Relaxed structures: In3Ga5P8

The amount of Si in In3Ga5P8 was varied, by putting it in place of one Ga atom (site 3 of 4) in cells of 32 and 16 atoms. In each cell the atoms and the lattice relaxed.

Si substituting for Ga (site 3 of 4) in In3Ga5P8 (Fmm2), 10% Si, relaxed in r2SCAN (VASP):
32
Lattice="7.9872 0 0 0 7.9679 0 0 3.9839 11.104" pbc="T T T"
P 3.994 1.894 1.485
P 0 2.136 1.457
P 0 5.832 1.457
P 3.994 6.073 1.485
In 0 7.968 2.824
Ga 0 3.984 2.944
In 3.994 3.984 2.901
Ga 3.994 7.968 2.891
P 2.079 7.968 4.282
P 5.908 7.968 4.282
P 1.925 3.984 4.35
P 6.062 3.984 4.35
Ga 1.994 6.007 5.623
Ga 5.993 6.007 5.623
Ga 1.994 9.929 5.623
Ga 5.993 9.929 5.623
P 0 6.009 6.913
P 0 9.927 6.913
P 3.994 6.015 6.966
P 3.994 9.921 6.966
Ga 0 3.984 8.178
Ga 3.994 3.984 8.247
Si 3.994 7.968 8.189
Ga 0 7.968 8.262
P 2.087 7.968 9.44
P 5.901 7.968 9.44
P 1.97 3.984 9.508
P 6.017 3.984 9.508
In 2.015 5.985 11.035
In 5.972 5.985 11.035
In 2.015 9.95 11.035
In 5.972 9.95 11.035

Si substituting for Ga (site 3 of 4) in In3Ga5P8 (Fmm2), 10% Si, relaxed in PBEsol (VASP):
32
Lattice="7.9617 0 0 0 7.9491 0 0 3.9745 11.0612" pbc="T T T"
P 3.981 1.891 1.48
P 0 2.133 1.451
P 0 5.816 1.451
P 3.981 6.058 1.48
In 0 7.949 2.808
Ga 0 3.975 2.934
In 3.981 3.975 2.89
Ga 3.981 7.949 2.88
P 1.919 3.975 4.335
P 6.043 3.975 4.335
P 2.071 7.949 4.265
P 5.891 7.949 4.265
Ga 1.988 5.993 5.6
Ga 5.973 5.993 5.6
Ga 1.988 9.905 5.6
Ga 5.973 9.905 5.6
P 0 5.993 6.887
P 3.981 5.994 6.938
P 0 9.905 6.887
P 3.981 9.904 6.938
Ga 0 3.975 8.148
Ga 3.981 3.975 8.22
Ga 0 7.949 8.223
Si 3.981 7.949 8.153
P 2.074 7.949 9.407
P 5.887 7.949 9.407
P 1.963 3.975 9.473
P 5.999 3.975 9.473
In 2.009 5.971 10.993
In 5.953 5.971 10.993
In 2.009 9.927 10.993
In 5.953 9.927 10.993

Si substituting for Ga (site 3 of 4) in In3Ga5P8 (Fmm2), 20% Si, relaxed in r2SCAN (VASP):
16
Lattice="-3.9945 4.0175 0 3.9945 4.0175 0 -3.9945 0 -10.9368" pbc="T T T"
P -3.995 2.146 -9.495
P -3.995 5.889 -9.495
In 0 4.017 -8.139
Ga -3.995 4.017 -8.04
P -5.93 4.017 -6.661
P -2.059 4.017 -6.661
Ga -1.997 2.009 -5.378
Ga -1.997 6.026 -5.378
P 0 1.979 -4.06
P 0 6.056 -4.06
Si -3.995 4.017 -2.897
Ga 0 4.017 -2.824
P -2.093 4.017 -1.64
P 2.093 4.017 -1.64
In -1.997 2.009 -0.094
In -1.997 6.026 -0.094

Si substituting for Ga (site 3 of 4) in In3Ga5P8 (Fmm2), 20% Si, relaxed in PBEsol (VASP):
16
Lattice="-3.9833 3.9794 0 3.9833 3.9794 0 -3.9833 0 -10.9791" pbc="T T T"
P -3.983 2.126 -9.534
P -3.983 5.833 -9.534
In 0 3.979 -8.174
Ga -3.983 3.979 -8.072
P -5.915 3.979 -6.697
P -2.051 3.979 -6.697
Ga -1.992 1.99 -5.404
Ga -1.992 5.969 -5.404
P 0 1.964 -4.089
P 0 5.995 -4.089
Si -3.983 3.979 -2.895
Ga 0 3.979 -2.82
P -2.079 3.979 -1.64
P 2.079 3.979 -1.64
In -1.992 1.99 -0.082
In -1.992 5.969 -0.082
